Relaxed structures: ZnSnAs2

Hydrostatic pressure was applied to ZnSnAs2. The atoms and the lattice relaxed at each pressure.

ZnSnAs2 (I-42d), relaxed in PBE (VASP):
{"group": "I-42d", "cell": {"a": 5.942, "c": 11.933}, "sites": [["As", "8d", 0.2263, 0.25, 0.125], ["Sn", "4b", 0, 0, 0.5], ["Zn", "4a", 0, 0, 0]]}

ZnSnAs2 (I-42d), at 1.5 GPa, relaxed in PBE (VASP):
{"group": "I-42d", "cell": {"a": 5.889, "c": 11.831}, "sites": [["As", "8d", 0.2254, 0.25, 0.125], ["Sn", "4b", 0, 0, 0.5], ["Zn", "4a", 0, 0, 0]]}

ZnSnAs2 (I-42d), at 1.5 GPa, relaxed in PBEsol (GPAW):
{"group": "I-42d", "cell": {"a": 5.794, "c": 11.647}, "sites": [["As", "8d", 0.2238, 0.25, 0.125], ["Sn", "4b", 0, 0, 0.5], ["Zn", "4a", 0, 0, 0]]}

ZnSnAs2 (I-42d), at 1.5 GPa, relaxed in revPBE (SIESTA):
{"group": "I-42d", "cell": {"a": 5.98, "c": 12.04}, "sites": [["As", "8d", 0.2274, 0.25, 0.125], ["Sn", "4b", 0, 0, 0.5], ["Zn", "4a", 0, 0, 0]]}

ZnSnAs2 (I-42d), at 3 GPa, relaxed in PBE (VASP):
{"group": "I-42d", "cell": {"a": 5.842, "c": 11.742}, "sites": [["As", "8d", 0.2246, 0.25, 0.125], ["Sn", "4b", 0, 0, 0.5], ["Zn", "4a", 0, 0, 0]]}

ZnSnAs2 (I-42d), at 3 GPa, relaxed in PBEsol (GPAW):
{"group": "I-42d", "cell": {"a": 5.754, "c": 11.566}, "sites": [["As", "8d", 0.2232, 0.25, 0.125], ["Sn", "4b", 0, 0, 0.5], ["Zn", "4a", 0, 0, 0]]}

ZnSnAs2 (I-42d), at 3 GPa, relaxed in revPBE (SIESTA):
{"group": "I-42d", "cell": {"a": 5.929, "c": 11.953}, "sites": [["As", "8d", 0.2271, 0.25, 0.125], ["Sn", "4b", 0, 0, 0.5], ["Zn", "4a", 0, 0, 0]]}

ZnSnAs2 (I-42d), at 6 GPa, relaxed in PBE (VASP):
{"group": "I-42d", "cell": {"a": 5.761, "c": 11.584}, "sites": [["As", "8d", 0.2234, 0.25, 0.125], ["Sn", "4b", 0, 0, 0.5], ["Zn", "4a", 0, 0, 0]]}

ZnSnAs2 (I-42d), at 6 GPa, relaxed in PBEsol (GPAW):
{"group": "I-42d", "cell": {"a": 5.682, "c": 11.43}, "sites": [["As", "8d", 0.2221, 0.25, 0.125], ["Sn", "4b", 0, 0, 0.5], ["Zn", "4a", 0, 0, 0]]}

ZnSnAs2 (I-42d), at 6 GPa, relaxed in r2SCAN (GPAW):
{"group": "I-42d", "cell": {"a": 5.701, "c": 11.449}, "sites": [["As", "8d", 0.2238, 0.25, 0.125], ["Sn", "4b", 0, 0, 0.5], ["Zn", "4a", 0, 0, 0]]}

ZnSnAs2 (I-42d), at 6 GPa, relaxed in revPBE (SIESTA):
{"group": "I-42d", "cell": {"a": 5.838, "c": 11.781}, "sites": [["As", "8d", 0.2251, 0.25, 0.125], ["Sn", "4b", 0, 0, 0.5], ["Zn", "4a", 0, 0, 0]]}
